Relaxed structures: Ta3Bi2S6

One point defect at a time was put into Ta3Bi2S6: S-on-Bi antisite; O interstitial; He interstitial. The perfect cell has 44 atoms. Its lattice was held, and the atoms relaxed.

Ta3Bi2S6 (P63/mcm), relaxed in r2SCAN:
{"group": "P6_3/mcm", "cell": {"a": 5.747, "c": 17.438}, "sites": [["Bi", "4d", "1/3", "2/3", 0], ["S", "4e", 0, 0, 0.1587], ["S", "8h", "1/3", "2/3", 0.1621], ["Ta", "6g", 0, 0.3264, 0.25]]}

Ta3Bi2S6 (P63/mcm), relaxed in PBEsol:
{"group": "P6_3/mcm", "cell": {"a": 5.672, "c": 17.368}, "sites": [["Bi", "4d", "1/3", "2/3", 0], ["S", "4e", 0, 0, 0.1577], ["S", "8h", "1/3", "2/3", 0.1613], ["Ta", "6g", 0, 0.3269, 0.75]]}

A neutral S-on-Bi antisite in Ta3Bi2S6 (P63/mcm), 44-atom cell, relaxed in r2SCAN:
44
Lattice="5.7473 0 0 -2.8737 4.9773 0 0 0 34.8753" pbc="T T T"
S -0.191 3.014 0.437
S 2.71 1.337 2.475
S 2.686 4.666 2.457
S -0.197 2.975 2.582
Ta 1.774 3.018 4.046
Ta -1.165 4.686 4.05
Ta 4.603 1.295 4.075
S 2.689 1.348 5.623
S -0.174 3.007 5.603
S 2.7 4.652 5.643
Bi 2.743 1.466 8.536
Bi -0.13 3.121 8.484
S 2.797 1.579 11.415
S -0.072 3.236 11.416
S 2.802 4.902 11.385
Ta 0.869 1.556 12.974
Ta 3.745 3.267 12.967
Ta 0.915 4.898 12.968
S 2.804 1.583 14.519
S -0.074 3.244 14.521
S 2.8 4.898 14.553
Bi 2.848 1.679 17.424
Bi -0.027 3.339 17.425
S 0.02 0.12 20.29
S 2.894 1.774 20.324
S 0.016 3.435 20.325
Ta 1.904 0.119 21.877
Ta -0.924 1.75 21.878
Ta 1.951 3.463 21.871
S 2.892 1.782 23.428
S 0.023 3.439 23.427
S 0.018 0.116 23.461
Bi 2.952 1.896 26.32
Bi 0.077 3.552 26.304
S 0.134 0.381 29.226
S 3.008 2.033 29.238
S 0.13 3.681 29.222
Ta 3.976 0.363 30.777
Ta 1.087 2.03 30.801
Ta -1.779 3.712 30.797
S 0.134 3.696 32.338
S 0.146 0.402 32.384
S 3.032 2.057 32.362
Bi 4.208 0.889 34.607

A neutral S-on-Bi antisite in Ta3Bi2S6 (P63/mcm), 44-atom cell, relaxed in PBEsol:
44
Lattice="5.6717 0 0 -2.8358 4.9118 0 0 0 34.7352" pbc="T T T"
S -0.142 3.073 0.351
S 2.711 1.411 2.416
S 2.687 4.699 2.398
S -0.152 3.036 2.517
Ta 4.584 1.384 4.024
Ta 1.784 3.073 3.994
Ta -1.106 4.716 3.997
S 2.693 1.425 5.58
S -0.132 3.065 5.564
S 2.702 4.689 5.597
Bi -0.106 3.145 8.449
Bi 2.729 1.509 8.49
S 2.76 1.584 11.344
S -0.072 3.22 11.343
S 2.764 4.862 11.312
Ta 0.858 1.563 12.909
Ta 3.695 3.247 12.904
Ta 0.9 4.859 12.905
S 2.766 1.587 14.465
S -0.073 3.226 14.466
S 2.762 4.858 14.499
Bi 2.806 1.66 17.348
Bi -0.032 3.298 17.349
S 0.013 0.103 20.206
S 2.848 1.735 20.238
S 0.009 3.374 20.238
Ta 1.875 0.101 21.8
Ta -0.921 1.714 21.8
Ta 1.916 3.398 21.795
S 0.01 0.099 23.391
S 2.847 1.741 23.36
S 0.015 3.376 23.359
Bi 2.894 1.81 26.238
Bi 0.057 3.446 26.228
S 0.095 0.263 29.123
S 2.934 1.894 29.137
S 0.094 3.525 29.124
Ta 3.889 0.251 30.693
Ta 1.034 1.892 30.706
Ta -1.791 3.546 30.704
S 0.11 0.283 32.293
S 2.952 1.917 32.273
S 0.092 3.527 32.261
Bi 4.162 0.839 34.568

A neutral O interstitial in Ta3Bi2S6 (P63/mcm), 44-atom cell, relaxed in r2SCAN:
45
Lattice="5.7473 0 0 -2.8737 4.9773 0 0 0 34.8753" pbc="T T T"
Bi 3.066 1.048 0.007
Bi 0.197 2.703 0.022
S 3.123 0.726 2.811
S 0.272 2.392 2.825
S 3.152 4.041 2.769
Ta 5.045 0.695 4.332
Ta 2.214 2.411 4.36
Ta -0.706 4.045 4.371
S 3.143 0.731 5.917
S 0.287 2.351 5.889
S 3.14 4.063 5.917
Bi 0.178 1.058 8.362
S -1.134 3.227 8.985
Bi 2.967 0.311 9.747
S -0.136 1.032 11.623
S 2.655 2.726 11.668
O -0.179 4.417 12.124
Ta 3.666 1.025 13.214
Ta 0.715 2.767 13.187
Ta -2.027 4.359 13.201
S -0.158 1.052 14.73
S 2.682 2.709 14.715
S -0.165 4.386 14.821
Bi 2.759 2.311 17.589
Bi -0.108 3.968 17.638
S -0.054 0.356 20.305
S 2.812 2.031 20.363
S -0.051 3.688 20.377
Ta 1.818 0.367 21.904
Ta -0.994 1.981 21.892
Ta 1.882 3.718 21.91
S 2.827 2.018 23.433
S -0.061 3.672 23.431
S -0.056 0.37 23.498
Bi 2.909 1.711 26.227
Bi 0.034 3.37 26.225
S 3.013 1.382 29.033
S 0.124 3.037 29.032
S 3.01 4.685 28.971
Ta 1.073 1.34 30.555
Ta 3.945 3.069 30.575
Ta 1.132 4.689 30.56
S 3.003 1.365 32.093
S 0.14 3.026 32.094
S 3.006 4.699 32.155

A neutral O interstitial in Ta3Bi2S6 (P63/mcm), 44-atom cell, relaxed in PBEsol:
45
Lattice="5.6717 0 0 -2.8358 4.9118 0 0 0 34.7352" pbc="T T T"
Bi 3.041 1.067 0.032
Bi 0.21 2.702 0.044
S 3.098 0.782 2.819
S 0.286 2.429 2.83
S 3.126 4.05 2.778
Ta 4.998 0.76 4.345
Ta 2.195 2.437 4.378
Ta -0.679 4.059 4.385
S 3.12 0.784 5.948
S 0.296 2.39 5.918
S 3.116 4.077 5.938
Bi 0.174 0.945 8.322
S -1.216 3.139 8.947
Bi 2.927 0.263 9.705
S -0.142 0.973 11.53
S 2.617 2.644 11.578
O -0.188 4.297 12.043
Ta 3.604 0.959 13.129
Ta 0.707 2.674 13.11
Ta -2.014 4.261 13.123
S 2.642 2.625 14.64
S -0.17 0.992 14.662
S -0.171 4.278 14.744
Bi 2.714 2.269 17.486
Bi -0.116 3.904 17.539
S -0.063 0.348 20.197
S 2.764 2.001 20.257
S -0.059 3.637 20.27
Ta 1.788 0.361 21.805
Ta -0.992 1.957 21.791
Ta 1.847 3.664 21.811
S 2.78 1.99 23.344
S -0.07 3.623 23.341
S -0.066 0.365 23.407
Bi 2.871 1.688 26.12
Bi 0.033 3.325 26.118
S 2.982 4.623 28.847
S 2.985 1.365 28.908
S 0.134 2.997 28.906
Ta 1.071 1.326 30.44
Ta 1.126 4.63 30.445
Ta 3.906 3.027 30.46
S 2.974 1.35 31.985
S 0.151 2.991 31.986
S 2.977 4.641 32.049

A neutral He interstitial in Ta3Bi2S6 (P63/mcm), 44-atom cell, relaxed in r2SCAN:
45
Lattice="5.7473 0 0 -2.8737 4.9773 0 0 0 34.8753" pbc="T T T"
S 0.01 0.018 2.737
S 2.884 1.677 2.799
S 0.01 3.336 2.799
Ta 1.889 0.018 4.331
Ta -0.929 1.645 4.331
Ta 1.945 3.368 4.331
S 0.01 0.018 5.906
S 2.884 1.677 5.871
S 0.01 3.336 5.871
He 0.009 0.016 8.719
Bi 2.884 1.677 8.719
Bi 0.01 3.336 8.719
S 0.011 0.019 11.532
S 2.885 1.678 11.567
S 0.011 3.337 11.567
Ta 3.88 0.019 13.107
Ta 0.95 1.646 13.107
Ta -1.923 3.369 13.107
S 2.885 1.678 14.639
S 0.011 3.337 14.639
S 0.011 0.019 14.701
Bi 2.88 1.67 17.458
Bi 0.006 3.329 17.458
S 0.003 0.005 20.213
S 2.876 1.664 20.275
S 0.003 3.323 20.275
Ta 1.878 0.005 21.807
Ta -0.935 1.629 21.807
Ta 1.939 3.358 21.807
S 2.877 1.664 23.338
S 0.003 3.323 23.338
S 0.003 0.005 23.4
Bi 2.874 1.66 26.156
Bi 0.001 3.32 26.156
S 0.002 0.003 28.913
S 2.875 1.662 28.975
S 0.002 3.321 28.975
Ta 3.874 0.003 30.506
Ta 0.939 1.627 30.506
Ta -1.934 3.357 30.506
S 2.876 1.662 32.038
S 0.002 3.321 32.038
S 0.002 0.003 32.099
Bi 2.879 1.668 34.855
Bi 0.005 3.327 34.855

A neutral He interstitial in Ta3Bi2S6 (P63/mcm), 44-atom cell, relaxed in PBEsol:
45
Lattice="5.6717 0 0 -2.8358 4.9118 0 0 0 34.7352" pbc="T T T"
S 0.011 0.018 2.712
S 2.846 1.655 2.775
S 0.01 3.293 2.775
Ta 1.867 0.018 4.315
Ta -0.918 1.626 4.315
Ta 1.918 3.322 4.315
S 0.01 0.018 5.901
S 2.846 1.655 5.862
S 0.011 3.293 5.862
He 0.015 0.026 8.684
Bi 2.849 1.66 8.684
Bi 0.013 3.297 8.684
S 0.011 0.019 11.467
S 2.847 1.656 11.506
S 0.011 3.294 11.506
Ta 3.826 0.019 13.053
Ta 0.939 1.627 13.052
Ta -1.897 3.323 13.053
S 2.847 1.656 14.592
S 0.011 3.293 14.592
S 0.011 0.019 14.656
Bi 2.842 1.648 17.387
Bi 0.006 3.286 17.387
S 0.002 0.003 20.115
S 2.838 1.641 20.18
S 0.002 3.278 20.18
Ta 1.855 0.004 21.719
Ta -0.924 1.608 21.719
Ta 1.912 3.311 21.719
S 0.002 0.004 23.322
S 2.838 1.641 23.257
S 0.002 3.278 23.257
Bi 2.837 1.639 26.051
Bi 0.001 3.276 26.051
S 0.001 0.001 28.78
S 2.837 1.639 28.845
S 0.001 3.276 28.845
Ta 3.82 0.001 30.384
Ta 0.927 1.606 30.384
Ta -1.909 3.309 30.384
S 2.837 1.639 31.923
S 0.001 3.276 31.923
S 0.001 0.001 31.988
Bi 2.841 1.647 34.716
Bi 0.005 3.284 34.716
